Relaxed structures: InGa2Al3N6

One point defect at a time was put into InGa2Al3N6: N vacancy (site 2 of 6); O interstitial. The perfect cell has 36 atoms. Its lattice was held, and the atoms relaxed.

InGa2Al3N6 (Cm), relaxed in PBEsol:
{"group": "Cm", "cell": {"a": 11.779, "b": 3.196, "c": 7.611, "beta": 105.01}, "sites": [["Al", "2a", 0.1141, 0, 0.2143], ["Al", "2a", 0.2194, 0.5, 0.9406], ["Al", "2a", 0.4453, 0, 0.886], ["Ga", "2a", 0.0579, 0, 0.6175], ["Ga", "2a", 0.2744, 0.5, 0.5629], ["In", "2a", 0.391, 0, 0.275], ["N", "2a", 0.0272, 0.5, 0.1384], ["N", "2a", 0.0716, 0.5, 0.7678], ["N", "2a", 0.1776, 0, 0.4765], ["N", "2a", 0.2274, 0, 0.0775], ["N", "2a", 0.3494, 0.5, 0.8281], ["N", "2a", 0.4046, 0.5, 0.4553]]}

A neutral N vacancy (site 2 of 6) in InGa2Al3N6 (Cm), 36-atom cell, spin-polarized, relaxed in PBEsol:
35
Lattice="-5.8895 -4.7944 0.0283 5.8895 -4.7944 -0.0283 -1.9354 0 7.3606" pbc="T T T"
N 2.524 -6.374 0.534
N 2.524 -3.214 0.534
N -3.339 -4.794 0.597
N 0.052 -7.991 1.006
N 0.06 -4.794 0.978
N 0.052 -1.597 1.006
Al 0.931 -6.396 1.555
Al -4.959 -4.794 1.593
Al 0.931 -3.192 1.555
In -1.814 -7.969 2.037
In -1.814 -1.62 2.037
In -1.807 -4.794 2.068
N 3.895 -4.794 3.302
N -1.961 -6.382 3.414
N -1.961 -3.207 3.414
N 1.18 -6.392 3.476
N -4.71 -4.794 3.514
N 1.18 -3.196 3.476
Ga -3.742 -6.396 4.139
Ga 2.153 -4.794 4.1
Ga -3.742 -3.193 4.139
Ga -6.402 -4.794 4.548
Ga -0.473 -6.343 4.646
Ga -0.473 -3.245 4.646
N -0.652 -8.023 5.652
N -0.652 -1.566 5.652
N 2.513 -4.794 6.049
N -3.398 -6.403 6.095
N -3.398 -3.186 6.095
Al -2.36 -7.998 6.517
Al -2.36 -1.591 6.517
Al -2.511 -4.794 6.572
Al 0.765 -4.794 6.845
Al -5.15 -6.398 6.94
Al -5.15 -3.191 6.94

A neutral O interstitial in InGa2Al3N6 (Cm), 36-atom cell, relaxed in PBEsol:
37
Lattice="-5.8895 -4.7944 0.0283 5.8895 -4.7944 -0.0283 -1.9354 0 7.3606" pbc="T T T"
N -3.416 -4.845 0.539
N 2.588 -6.494 0.554
N 2.52 -3.248 0.553
N -0.315 -4.34 0.771
N 0.052 -8.021 1.026
N 0.069 -1.567 1.023
Al -4.969 -4.825 1.591
Al 0.934 -3.169 1.594
Al 1.125 -6.669 1.704
O 0.541 -5.035 1.783
In -1.825 -8.031 2.024
In -1.945 -4.812 2.027
In -1.758 -1.649 2.044
N -1.962 -6.418 3.338
N 3.901 -4.833 3.323
N -1.964 -3.241 3.377
N -4.687 -4.836 3.518
N 1.214 -3.198 3.533
N 1.264 -6.512 3.599
Ga 2.165 -4.837 4.137
Ga -3.713 -6.435 4.155
Ga -3.69 -3.27 4.192
Ga -0.464 -6.457 4.52
Ga -0.467 -3.248 4.546
Ga -6.387 -4.845 4.565
N -0.638 -8.04 5.636
N -0.608 -4.869 5.638
N -0.638 -1.651 5.639
N -3.366 -6.443 6.095
N 2.528 -4.834 6.091
N -3.373 -3.232 6.079
Al -2.372 -4.83 6.371
Al -2.339 -8.035 6.523
Al -2.344 -1.645 6.537
Al -5.128 -6.448 6.927
Al 0.782 -4.862 6.926
Al -5.099 -3.264 6.902
